Relaxed structures: NaSbSeTe

Sheets with different numbers of (010) layers were taken from layered NaSbSeTe, stacked as in the bulk. Indices refer to the conventional cell of the ordered crystal (Pmn21). On the tetragonal axes of the simpler crystal in which Se and Sb aren't told apart, (010) is of the type {001}. Each sheet stands free in vacuum, and its atoms and in-plane lattice relaxed.

A sheet of NaSbSeTe (Pmn21), 1 layer, relaxed in PBE+D3(BJ) (GPAW):
8
Lattice="4.2672 0 0 0 4.2327 0 0 0 22.4907" pbc="T T F"
Te 0.945 0 6.488
Sb 3.261 2.116 7.142
Se 3.229 2.116 9.675
Na 1.1 0 9.77
Na 3.234 2.116 12.72
Se 1.095 0 12.815
Sb 1.127 0 15.349
Te 3.078 2.116 16.003

A sheet of NaSbSeTe (Pmn21), 2 layers, relaxed in PBE+D3(BJ) (GPAW):
16
Lattice="4.2566 0 0 0 4.2338 0 0 0 34.932" pbc="T T F"
Te 0.94 0 6.48
Sb 3.244 2.117 7.135
Se 3.209 2.117 9.668
Na 1.085 0 9.773
Na 3.227 2.117 12.695
Se 1.095 0 12.814
Sb 1.102 0 15.359
Te 3.123 2.117 15.975
Te 0.995 0 18.957
Sb 3.231 2.117 19.573
Se 3.224 2.117 22.118
Na 1.099 0 22.237
Na 3.213 2.117 25.159
Se 1.081 0 25.264
Sb 1.116 0 27.797
Te 3.069 2.117 28.452
